Relaxed structures: InGaAs2

In InGaAs2, a fraction x of the In atoms was replaced by Al. Every composition used one cell of 12 atoms with 3 of these sites, and the atoms and the lattice relaxed.

InGaAs2 (Cm), relaxed in r2SCAN (VASP):
{"group": "Cm", "cell": {"a": 21.671, "b": 4.165, "c": 7.215, "beta": 109.42}, "sites": [["As", "2a", 0.1667, 0, 0.8342], ["As", "2a", 0.1744, 0.5, 0.3401], ["As", "2a", 0.3355, 0, 0.6557], ["As", "2a", 0.3371, 0.5, 0.1844], ["As", "2a", 0.4929, 0.5, 0.9946], ["As", "2a", 0.4945, 0, 0.4929], ["Ga", "2a", 0.2954, 0.5, 0.4619], ["Ga", "2a", 0.4564, 0, 0.7871], ["Ga", "2a", 0.4565, 0.5, 0.2926], ["In", "2a", 0.1231, 0, 0.1272], ["In", "2a", 0.1232, 0.5, 0.6188], ["In", "2a", 0.2942, 0, 0.9605]]}

AlIn2Ga3As6 (Cm), relaxed in r2SCAN (VASP):
{"group": "Cm", "cell": {"a": 21.42, "b": 4.112, "c": 7.113, "beta": 109.33}, "sites": [["Al", "2a", 0.2052, 0.5, 0.3722], ["As", "2a", 0.0062, 0.5, 0.5063], ["As", "2a", 0.0063, 0, 0.0065], ["As", "2a", 0.1668, 0.5, 0.0004], ["As", "2a", 0.1668, 0, 0.4993], ["As", "2a", 0.3258, 0.5, 0.4925], ["As", "2a", 0.3261, 0, 0.9927], ["Ga", "2a", 0.0451, 0, 0.3788], ["Ga", "2a", 0.0451, 0.5, 0.8785], ["Ga", "2a", 0.205, 0, 0.871], ["In", "2a", 0.3758, 0, 0.376], ["In", "2a", 0.3759, 0.5, 0.8758]]}

AlIn2Ga3As6 (Cm), relaxed in PBEsol (VASP):
{"group": "Cm", "cell": {"a": 21.381, "b": 4.109, "c": 7.103, "beta": 109.33}, "sites": [["Al", "2a", 0.2051, 0.5, 0.3723], ["As", "2a", 0.0061, 0.5, 0.5059], ["As", "2a", 0.0064, 0, 0.0063], ["As", "2a", 0.1667, 0.5, 0.9999], ["As", "2a", 0.1667, 0, 0.5001], ["As", "2a", 0.3261, 0.5, 0.4929], ["As", "2a", 0.3262, 0, 0.9927], ["Ga", "2a", 0.0449, 0, 0.3784], ["Ga", "2a", 0.0449, 0.5, 0.8779], ["Ga", "2a", 0.205, 0, 0.8714], ["In", "2a", 0.3759, 0, 0.376], ["In", "2a", 0.3761, 0.5, 0.8762]]}

Al2InGa3As6 (Cm), relaxed in r2SCAN (VASP):
{"group": "Cm", "cell": {"a": 21.11, "b": 4.062, "c": 7.03, "beta": 109.37}, "sites": [["Al", "2a", 0.2065, 0.5, 0.3754], ["Al", "2a", 0.3749, 0.5, 0.8753], ["As", "2a", 0.0063, 0.5, 0.507], ["As", "2a", 0.1662, 0, 0.4971], ["As", "2a", 0.1676, 0.5, 0.0023], ["As", "2a", 0.3285, 0.5, 0.511], ["As", "2a", 0.3311, 0, 0.9829], ["As", "2a", 0.4998, 0.5, 0.9997], ["Ga", "2a", 0.0434, 0, 0.3747], ["Ga", "2a", 0.0435, 0.5, 0.8793], ["Ga", "2a", 0.2069, 0, 0.8707], ["In", "2a", 0.3753, 0, 0.3746]]}

Al2InGa3As6 (Cm), relaxed in PBEsol (VASP):
{"group": "Cm", "cell": {"a": 21.086, "b": 4.061, "c": 7.021, "beta": 109.32}, "sites": [["Al", "2a", 0.2066, 0.5, 0.3751], ["Al", "2a", 0.3751, 0.5, 0.8761], ["As", "2a", 0.0001, 0, 0.0003], ["As", "2a", 0.0062, 0.5, 0.507], ["As", "2a", 0.1661, 0, 0.4974], ["As", "2a", 0.1675, 0.5, 0.0014], ["As", "2a", 0.3288, 0.5, 0.5108], ["As", "2a", 0.3308, 0, 0.983], ["Ga", "2a", 0.0433, 0, 0.3748], ["Ga", "2a", 0.0434, 0.5, 0.8793], ["Ga", "2a", 0.2067, 0, 0.8704], ["In", "2a", 0.3754, 0, 0.3743]]}

AlGaAs2 (Cm), relaxed in r2SCAN (VASP):
{"group": "Cm", "cell": {"a": 20.828, "b": 4.015, "c": 6.943, "beta": 109.42}, "sites": [["Al", "2a", 0.2084, 0.5, 0.3757], ["Al", "2a", 0.3748, 0.5, 0.8748], ["Al", "2a", 0.3748, 0, 0.3748], ["As", "2a", 0.1667, 0.5, 0.0007], ["As", "2a", 0.1668, 0, 0.4996], ["As", "2a", 0.3334, 0.5, 0.5], ["As", "2a", 0.3335, 0, 0.0001], ["As", "2a", 0.4998, 0, 0.4996], ["As", "2a", 0.4999, 0.5, 0.9998], ["Ga", "2a", 0.0418, 0.5, 0.8748], ["Ga", "2a", 0.0419, 0, 0.3753], ["Ga", "2a", 0.2081, 0, 0.8747]]}
